Relaxed structures: Ga5AlN5P

Shear strain was applied to Ga5AlN5P between [1-100] and [11-20]. The strain is the decrease of the right angle between them, in hundredths of a radian. Indices refer to the conventional cell of the ordered crystal (P3m1). Only the atoms relaxed in the strained cells.

Ga5AlN5P (P3m1), +0.75% shear strain between [1-100] and [11-20], relaxed in PBEsol (VASP):
12
Lattice="2.829 1.6404 0 -2.8168 1.6192 0 0 0 16.2172" pbc="T T T"
Ga 0.947 1.63 0.278
N 0.947 1.629 2.238
Al 0 0 2.784
N 0 0.004 4.681
Ga 0.947 1.633 5.295
N 0.947 1.63 7.257
Ga 0 0.002 7.855
N 0 0.006 9.824
Ga 0.947 1.635 10.423
P 0.947 1.627 12.784
Ga 0 0.002 13.944
N 0 0.002 15.885

Ga5AlN5P (P3m1), +1.5% shear strain between [1-100] and [11-20], relaxed in PBEsol (VASP):
12
Lattice="2.8351 1.651 0 -2.8107 1.6086 0 0 0 16.2172" pbc="T T T"
Ga 0.953 1.631 0.277
N 0.953 1.628 2.238
Al 0 0 2.784
N 0 0.008 4.681
Ga 0.953 1.636 5.295
N 0.953 1.631 7.257
Ga 0 0.004 7.856
N 0 0.012 9.824
Ga 0.953 1.64 10.423
P 0.954 1.624 12.784
Ga 0 0.004 13.944
N 0 0.003 15.885

Ga5AlN5P (P3m1), +2.25% shear strain between [1-100] and [11-20], relaxed in PBEsol (VASP):
12
Lattice="2.8412 1.6616 0 -2.8046 1.598 0 0 0 16.2172" pbc="T T T"
Ga 0.959 1.632 0.277
N 0.96 1.627 2.238
Al 0 0 2.784
N 0 0.012 4.681
Ga 0.959 1.639 5.295
N 0.959 1.632 7.257
Ga 0 0.006 7.856
N 0 0.018 9.825
Ga 0.959 1.645 10.424
P 0.96 1.621 12.784
Ga 0 0.006 13.943
N 0 0.005 15.885
